Relaxed structures: GeSi5N8

One point defect at a time was put into GeSi5N8: Si vacancy (site 2 of 5); Ar interstitial. The perfect cell has 28 atoms. Its lattice was held, and the atoms relaxed.

A neutral Si vacancy (site 2 of 5) in GeSi5N8 (Pm), 28-atom cell, spin-polarized, relaxed in r2SCAN (VASP):
27
Lattice="0 -5.8671 0 7.6944 0 0.0145 -3.8346 2.9335 6.6303" pbc="T T T"
N 5.206 -2.932 0.172
N 5.206 -0.002 0.172
Si 5.227 -4.4 1.079
Si 5.217 -1.467 1.122
Si 2.322 -1.467 1.52
N -1.003 -4.4 1.977
N 1.57 -2.883 2.144
N -1.09 -1.467 2.085
N 1.57 -0.051 2.144
N 3.9 -1.467 2.225
N 4.083 -4.4 2.342
Ge -0.176 -2.929 2.631
Ge -0.176 -0.005 2.631
Si 4.047 -1.467 3.956
Si 4.018 1.467 4.05
N -0.035 -2.962 4.462
N 4.825 -2.927 4.52
N -0.035 0.028 4.462
N 4.825 -0.007 4.52
N 2.409 -1.467 4.608
N 2.433 1.467 4.696
Si 1.571 -2.942 5.078
Si 1.571 0.008 5.078
Si -1.429 -2.921 5.498
Si -1.429 -0.013 5.498
N -1.408 -1.467 6.382
N -1.455 1.467 6.429

A neutral Si vacancy (site 2 of 5) in GeSi5N8 (Pm), 28-atom cell, spin-polarized, relaxed in PBEsol (VASP):
27
Lattice="0 -5.8774 0 7.7148 0 0.0134 -3.8458 2.9387 6.6455" pbc="T T T"
N 5.218 -2.934 0.196
N 5.218 -0.004 0.196
Si 5.179 -4.408 1.115
Si 5.226 -1.469 1.138
Si 2.325 -1.469 1.509
N -1.069 -4.408 2.041
N 1.519 -2.881 2.027
N 1.519 -0.058 2.027
N -1.101 -1.469 2.122
N 3.899 -1.469 2.248
N 3.955 -4.408 2.32
Ge -0.176 -2.943 2.634
Ge -0.176 0.004 2.634
Si 4.069 -1.469 3.988
Si 4.04 1.469 4.038
N -0.01 -2.967 4.468
N 4.861 -2.938 4.517
N -0.01 0.029 4.468
N 4.861 -0.001 4.517
N 2.45 -1.469 4.675
N 2.453 1.469 4.726
Si 1.598 -2.941 5.114
Si 1.598 0.002 5.114
Si -1.414 -2.925 5.513
Si -1.414 -0.014 5.513
N -1.328 -1.469 6.39
N -1.406 1.469 6.429

A neutral Ar interstitial in GeSi5N8 (Pm), 28-atom cell, relaxed in r2SCAN (VASP):
29
Lattice="0 -5.8671 0 7.6944 0 0.0145 -3.8346 2.9335 6.6303" pbc="T T T"
Ar -0.008 -4.376 0.023
N 5.24 -2.917 0.2
N 5.239 0.041 0.2
Si 5.219 -1.438 1.116
Si 5.162 -4.372 1.173
Si 2.259 -1.438 1.536
Si 2.295 -4.372 1.552
N 1.469 -2.914 1.989
N 1.47 0.037 1.99
N -1.077 -1.438 2.096
N 3.864 -1.439 2.184
N -1.23 -4.372 2.315
N 3.843 -4.372 2.261
Ge -0.234 -2.912 2.699
Ge -0.234 0.035 2.7
Si 4.075 -1.438 3.897
Si 4.104 1.495 3.974
N 0.023 -2.915 4.489
N 4.909 -2.886 4.451
N 2.412 -1.438 4.514
N 0.023 0.038 4.489
N 4.908 0.01 4.452
N 2.494 1.495 4.688
Si 1.627 -2.9 5.092
Si 1.627 0.024 5.092
Si -1.369 -2.901 5.491
Si -1.369 0.025 5.491
N -1.26 -1.438 6.448
N -1.445 1.495 6.428

A neutral Ar interstitial in GeSi5N8 (Pm), 28-atom cell, relaxed in PBEsol (VASP):
29
Lattice="0 -5.8774 0 7.7148 0 0.0134 -3.8458 2.9387 6.6455" pbc="T T T"
Ar -0.008 -4.377 0.024
N 5.252 -2.921 0.187
N 5.253 0.039 0.187
Si 5.224 -1.441 1.109
Si 5.168 -4.38 1.16
Si 2.29 -4.38 1.566
Si 2.259 -1.441 1.554
N 1.461 -2.919 2.004
N 1.46 0.037 2.004
N -1.091 -1.441 2.103
N 3.873 -1.441 2.191
N -1.247 -4.38 2.319
N 3.852 -4.38 2.263
Ge -0.25 -2.918 2.706
Ge -0.25 0.036 2.705
Si 4.1 -1.441 3.908
Si 4.13 1.498 3.978
N 0.023 -2.92 4.495
N 4.932 -2.891 4.467
N 2.427 -1.441 4.515
N 0.023 0.037 4.495
N 4.932 0.009 4.466
N 2.51 1.497 4.688
Si 1.638 -2.907 5.089
Si 1.638 0.024 5.089
Si -1.365 -2.907 5.514
Si -1.364 0.025 5.513
N -1.258 -1.441 6.474
N -1.443 1.497 6.455
